Crystal record: CoSb3Se3S5 (Cm)

CoSb3Se3S5 was built from RhSb3S8 (R-3m) by replacing 37.5% of the S by Se in an ordered pattern, then replacing Rh by Co.

We optimised the atoms and lattice with plane-wave r2SCAN+rVV10 in VASP, keeping the symmetry. We then ran the hybrid HSE06 (VASP) on the result. For comparison we relaxed it with rev-vdW-DF2 (VASP).

Computing times, on virtual CPUs of a shared Intel Xeon server
Method | k-points | One run
r2SCAN+rVV10 (VASP) | 5×5×5 | not given
rev-vdW-DF2 (VASP) | 5×5×5 | not given
r2SCAN-L (VASP) | 5×5×5 | not given
HSE06 (VASP) | 6×6×6 | not given
PBEsol+DMFT (w2dynamics) | 6×6×6 | 14 min on 8 CPUs
One run is the wall time to compute the 12-atom cell from scratch, at fixed geometry with those k-points, plus any analysis of its bands, orbitals and charges, which differs between methods. HSE06 (VASP) takes its exact exchange from every second k-point along each axis. DMFT's k-points and times are for primitive cells, which can have fewer atoms, and one run covers its bands and all the iterations of its loop.

The cell's proportions changed by 42% as it relaxed. The properties listed below are for a state with no moment on Co. The formation energy's elemental references include the S8 molecule. HSE06 tends to make a metal's bands too wide and its moments too large, so a GGA is often nearer to measurement. The density of states is a broadened average over interpolated bands, and can be 20% or more from the value at the Fermi level itself.

The crystal is monoclinic (Cm). Its primitive cell in extended XYZ format, in Å:
12
Lattice="3.6354 1.0215 5.9429 -3.6354 1.0215 5.9429 0 -5.1997 6.965" pbc="T T T"
Se 0 -1.318 4.566
Se 0 -1.832 14.24
Se 0 -3.092 8.161
S -2.008 0.307 7.426
S 2.016 -3.479 11.415
S 0 -0.042 10.81
S 2.008 0.307 7.426
S -2.016 -3.479 11.415
Co 0 2.019 11.887
Sb 0 -4.178 12.894
Sb 1.807 -1.057 12.376
Sb -1.807 -1.057 12.376

Formation energy (eV/atom): r2SCAN+rVV10 gives −0.257, rev-vdW-DF2 gives −0.246
Volume per atom (Å³): r2SCAN+rVV10 gives 23.03, rev-vdW-DF2 gives 22.66
Density of states within 0.4 eV of E_F (states/eV per atom): r2SCAN+rVV10 gives 0.38, HSE06 gives 0.27, rev-vdW-DF2 gives 0.45

It has no band gap in r2SCAN+rVV10, and the states at the Fermi level are mainly S p, Co d and Sb s. It has none in HSE06 either. Dynamical mean-field theory (PBEsol+DMFT in w2dynamics; U = 7.3 eV and J = 0.88 eV on Co d; a static U of 3 eV on S p and 2 eV on Sb p and 3 eV on Se p) describes the paramagnet at 600 K. Such results depend on U and J, and some true Mott insulators stay metals. The paramagnet is a Fermi liquid. It has a mass enhancement of 1.1 and no large unscreened d moment.